Crystal record: Hf2SbCl (Pmm2)

Hf2SbCl was derived from Hf2PCl (Pmm2; itself made from TaS by substitution) by replacing P by Sb.

Method
Structure relaxed by r2SCAN in the program VASP. Relaxed separately: PBE (GPAW), the machine-learned potential PET-OMAD-S and LAK (VASP).

Computing times, on virtual CPUs of a shared server
Method | k-points | One run
r2SCAN (VASP) | 11×11×7 | not given
PBE (GPAW) | 11×11×7 | 4.5 min on 4 CPUs
LAK (VASP) | 11×11×7 | not given
PET-OMAD-S | n/a | under 1 s on 1 CPU
One run is the wall time to compute the 4-atom cell from scratch, at fixed geometry with those k-points, plus any analysis of its bands, orbitals and charges, which differs between methods.

A machine-learned potential finds that this structure, once disturbed, distorts and gains at least 39 meV per atom. The density of states is a broadened average over interpolated bands, and can be 20% or more from the value at the Fermi level itself. The Fermi velocity is from interpolated bands, which at times puts it 10 to 20% too low.

Structure
Orthorhombic, Pmm2 (No. 25), with a = 3.554 Å, b = 3.863 Å, c = 6.073 Å
Sb 1b (0, 1/2, 0.003)
Cl 1d (1/2, 1/2, 0.500)
Hf 1a (0, 0, 0.345), 1c (1/2, 0, 0.819)

Properties
Property | Method and value
Formation energy (eV/atom) | r2SCAN gives −0.576, PBE gives −0.473, PET-OMAD-S gives −0.582, LAK gives −0.459
Volume per atom (Å³) | r2SCAN gives 20.84, PBE gives 21.17, PET-OMAD-S gives 20.15, LAK gives 21.80
Bulk modulus (GPa) | PET-OMAD-S gives 108
Density of states at E_F (states/eV per atom) | r2SCAN gives 0.16, PBE gives 0.22, LAK gives 0.15
Shear modulus (GPa) | PET-OMAD-S gives 54
Debye temperature from elasticity (K) | PET-OMAD-S gives 277
Highest phonon at Γ (cm⁻¹) | PET-OMAD-S gives 242
Mean Fermi velocity (10⁵ m/s) | r2SCAN gives 3.9, PBE gives 3.5, LAK gives 3.6

It has no band gap in r2SCAN, and the states at the Fermi level are mainly Hf d.

Stability
At 0 K, local-orbital PBE in the program CP2K finds no imaginary vibration at the zone centre, though PET-OMAD-S finds it unstable, with imaginary vibration in a supercell of 64 atoms (down to 102i cm⁻¹).